Relaxed structures: Y2CoNi4Ge3

In Y2CoNi4Ge3, every Ge atom was replaced by Si or Sn. Each began in the structure of Y2CoNi4Ge3, and the atoms and the lattice relaxed within its symmetry.

Y2CoNi4Ge3 (P-4m2), spin-polarized, relaxed in r2SCAN (VASP):
{"group": "P-4m2", "cell": {"a": 3.996, "c": 9.687}, "sites": [["Co", "1a", 0, 0, 0], ["Ge", "1b", 0.5, 0.5, 0], ["Ge", "2g", 0, 0.5, 0.6321], ["Ni", "1c", 0.5, 0.5, 0.5], ["Ni", "1d", 0, 0, 0.5], ["Ni", "2g", 0, 0.5, 0.8732], ["Y", "2g", 0, 0.5, 0.2472]]}

Y2CoNi4Sn3 (P-4m2), spin-polarized, relaxed in r2SCAN (VASP):
{"group": "P-4m2", "cell": {"a": 4.195, "c": 10.274}, "sites": [["Co", "1a", 0, 0, 0], ["Ni", "1c", 0.5, 0.5, 0.5], ["Ni", "1d", 0, 0, 0.5], ["Ni", "2g", 0, 0.5, 0.8749], ["Sn", "1b", 0.5, 0.5, 0], ["Sn", "2g", 0, 0.5, 0.6343], ["Y", "2g", 0, 0.5, 0.2423]]}

Y2CoNi4Si3 (P-4m2), held on the lattice of Y2CoNi4Ge3, spin-polarized, relaxed in PBEsol (VASP):
{"group": "P-4m2", "cell": {"a": 3.954, "c": 9.663}, "sites": [["Co", "1a", 0, 0, 0], ["Ni", "1c", 0.5, 0.5, 0.5], ["Ni", "1d", 0, 0, 0.5], ["Ni", "2g", 0, 0.5, 0.871], ["Si", "1b", 0.5, 0.5, 0], ["Si", "2g", 0, 0.5, 0.6284], ["Y", "2g", 0, 0.5, 0.2479]]}

Y2CoNi4Si3 (P-4m2), held on the lattice of Y2CoNi4Ge3, spin-polarized, relaxed in r2SCAN (VASP):
{"group": "P-4m2", "cell": {"a": 3.997, "c": 9.684}, "sites": [["Co", "1a", 0, 0, 0], ["Ni", "1c", 0.5, 0.5, 0.5], ["Ni", "1d", 0, 0, 0.5], ["Ni", "2g", 0, 0.5, 0.8721], ["Si", "1b", 0.5, 0.5, 0], ["Si", "2g", 0, 0.5, 0.6283], ["Y", "2g", 0, 0.5, 0.2486]]}
